Relaxed structures: Ag3CuCl2Br2

In Ag3CuCl2Br2 at 1 GPa, every Cu atom was replaced by Li or Na. Each began in the structure of Ag3CuCl2Br2, and the atoms and the lattice relaxed at 1 GPa within its symmetry.

Ag3LiCl2Br2 (R-3m), at 1 GPa, relaxed in PBE (VASP):
{"group": "R-3m", "cell": {"a": 3.924, "c": 39.302}, "sites": [["Ag", "3a", 0, 0, 0], ["Ag", "6c", 0, 0, 0.2436], ["Br", "6c", 0, 0, 0.3785], ["Cl", "6c", 0, 0, 0.1316], ["Li", "3b", 0, 0, 0.5]]}

Ag3NaCl2Br2 (R-3m), at 1 GPa, relaxed in PBE (VASP):
{"group": "R-3m", "cell": {"a": 4.045, "c": 39.151}, "sites": [["Ag", "3a", 0, 0, 0], ["Ag", "6c", 0, 0, 0.2469], ["Br", "6c", 0, 0, 0.3768], ["Cl", "6c", 0, 0, 0.1263], ["Na", "3b", 0, 0, 0.5]]}
